Relaxed structures: CuAlGe

One point defect at a time was put into CuAlGe: Cu-on-Al antisite; Cu-on-Ge antisite; Al interstitial. The perfect cell has 24 atoms. Its lattice was held, and the atoms relaxed.

CuAlGe (F-43m), relaxed in r2SCAN:
{"group": "F-43m", "cell": {"a": 5.747}, "sites": [["Al", "4d", 0.25, 0.25, 0.75], ["Cu", "4a", 0, 0, 0], ["Ge", "4c", 0.25, 0.25, 0.25]]}

CuAlGe (F-43m), relaxed in PBEsol:
{"group": "F-43m", "cell": {"a": 5.741}, "sites": [["Al", "4d", 0.25, 0.25, 0.75], ["Cu", "4a", 0, 0, 0], ["Ge", "4c", 0.25, 0.25, 0.25]]}

A neutral Cu-on-Al antisite in CuAlGe (F-43m), 24-atom cell, relaxed in r2SCAN:
{"group": "F-43m", "cell": {"a": 11.495}, "sites": [["Al", "4c", 0.25, 0.25, 0.25], ["Al", "24f", 0, 0, 0.2502], ["Cu", "4d", 0.25, 0.25, 0.75], ["Cu", "16e", 0.1244, 0.1244, 0.6244], ["Cu", "16e", 0.1256, 0.1256, 0.1256], ["Ge", "4a", 0, 0, 0], ["Ge", "4b", 0, 0, 0.5], ["Ge", "24g", 0.0035, 0.25, 0.75]]}

A neutral Cu-on-Al antisite in CuAlGe (F-43m), 24-atom cell, relaxed in PBEsol:
{"group": "F-43m", "cell": {"a": 11.482}, "sites": [["Al", "4c", 0.25, 0.25, 0.25], ["Al", "24f", 0, 0, 0.2501], ["Cu", "4d", 0.25, 0.25, 0.75], ["Cu", "16e", 0.1244, 0.1244, 0.6244], ["Cu", "16e", 0.1256, 0.1256, 0.1256], ["Ge", "4a", 0, 0, 0], ["Ge", "4b", 0, 0, 0.5], ["Ge", "24g", 0.0043, 0.25, 0.75]]}

A neutral Cu-on-Ge antisite in CuAlGe (F-43m), 24-atom cell, relaxed in r2SCAN:
{"group": "F-43m", "cell": {"a": 11.495}, "sites": [["Al", "4c", 0.25, 0.25, 0.25], ["Al", "4d", 0.25, 0.25, 0.75], ["Al", "24f", 0, 0, 0.2408], ["Cu", "4a", 0, 0, 0], ["Cu", "16e", 0.1239, 0.1239, 0.6239], ["Cu", "16e", 0.1265, 0.1265, 0.1265], ["Ge", "4b", 0, 0, 0.5], ["Ge", "24g", 0.0003, 0.25, 0.25]]}

A neutral Cu-on-Ge antisite in CuAlGe (F-43m), 24-atom cell, relaxed in PBEsol:
{"group": "F-43m", "cell": {"a": 11.482}, "sites": [["Al", "4c", 0.25, 0.25, 0.25], ["Al", "4d", 0.25, 0.25, 0.75], ["Al", "24f", 0, 0, 0.2401], ["Cu", "4a", 0, 0, 0], ["Cu", "16e", 0.1238, 0.1238, 0.6238], ["Cu", "16e", 0.1266, 0.1266, 0.1266], ["Ge", "4b", 0, 0, 0.5], ["Ge", "24g", 0.0002, 0.25, 0.25]]}

A neutral Al interstitial in CuAlGe (F-43m), 24-atom cell, relaxed in r2SCAN:
{"group": "F-43m", "cell": {"a": 11.495}, "sites": [["Al", "4d", 0.25, 0.25, 0.75], ["Al", "16e", 0.1184, 0.1184, 0.6184], ["Al", "16e", 0.1264, 0.1264, 0.1264], ["Cu", "4a", 0, 0, 0], ["Cu", "4b", 0, 0, 0.5], ["Cu", "24g", 0.0017, 0.25, 0.75], ["Ge", "16e", 0.1196, 0.1196, 0.8804], ["Ge", "16e", 0.126, 0.126, 0.374]]}

A neutral Al interstitial in CuAlGe (F-43m), 24-atom cell, relaxed in PBEsol:
{"group": "F-43m", "cell": {"a": 11.482}, "sites": [["Al", "4d", 0.25, 0.25, 0.75], ["Al", "16e", 0.1183, 0.1183, 0.6183], ["Al", "16e", 0.1266, 0.1266, 0.1266], ["Cu", "4a", 0, 0, 0], ["Cu", "4b", 0, 0, 0.5], ["Cu", "24g", 0.0021, 0.25, 0.75], ["Ge", "16e", 0.1194, 0.1194, 0.8806], ["Ge", "16e", 0.1263, 0.1263, 0.3737]]}
